Computed properties of HfTi2ZrN4 (P3m1)

HfTi2ZrN4 was modelled from HfTi2MoN4 (P3m1; itself made from HfN by substitution) by replacing Mo by Zr.

Method
The geometry is from r2SCAN (our DFT code, 500 eV cutoff) under symmetry constraints. Values from PBEsol (our DFT code) follow a separate relaxation.

Computing times, on virtual CPUs of a shared AMD EPYC server
Method | k-points | One run
r2SCAN (our DFT code) | 14×14×3 | 58 s on 1 CPU
PBEsol (our DFT code) | 14×14×3 | 33 s on 1 CPU
revTPSS (VASP) | 14×14×3 | not given
mBEEF (VASP) | 14×14×3 | not given
HISS (our DFT code) | 11×11×3 | 80 s on 4 CPUs
HSE06 (our DFT code) | 11×11×3 | 81 s on 4 CPUs
One run is the wall time to compute the 8-atom cell from scratch, at fixed geometry with those k-points, plus any analysis of its bands, orbitals and charges, which differs between methods.

The resistivity is only the part that phonons cause in a perfect, ordered crystal, by the Boltzmann equation with harmonic phonons and no thermal expansion. In tests, half of 74 compounds measured 1.1 to 2 times r2SCAN's value, or 1.2 to 2.1 times PBEsol's, in part from their defects. A quarter measured more, carbides often several times as much, and a few about a third less than was computed. Spin-orbit coupling is left out, and can matter with Hf: in tests with Ta, W, Re, Ir and Pt, leaving it out put the resistivity 4 to 36% low. The mean over directions is the inverse of the mean conductivity, and is near a polycrystal's value.

Properties
Formation energy (eV/atom): r2SCAN gives −1.797, PBEsol gives −1.789
Volume per atom (Å³): r2SCAN gives 10.70, PBEsol gives 10.48
Resistivity from phonons at 300 K (mean over directions), in μΩ cm: r2SCAN gives 23.9, PBEsol gives 19.0
Bulk modulus (GPa): PBEsol gives 276

It has no band gap in r2SCAN. It has none in HISS or HSE06 either.

Stability
At 0 K, r2SCAN finds no imaginary vibration in a supercell of 400 atoms.

Structure
The crystal is trigonal (P3m1). Its primitive cell in fractional coordinates:
a, b, c = 3.055, 3.055, 10.589 Å; α, β, γ = 90°, 90°, 120°
N 0.3333 0.6667 0.9876
N 0.3333 0.6667 0.2528
N 0.3333 0.6667 0.5103
N 0.3333 0.6667 0.7492
Ti 0 0 0.8681
Ti 0.6667 0.3333 0.6312
Zr 0.6667 0.3333 0.1192
Hf 0 0 0.3817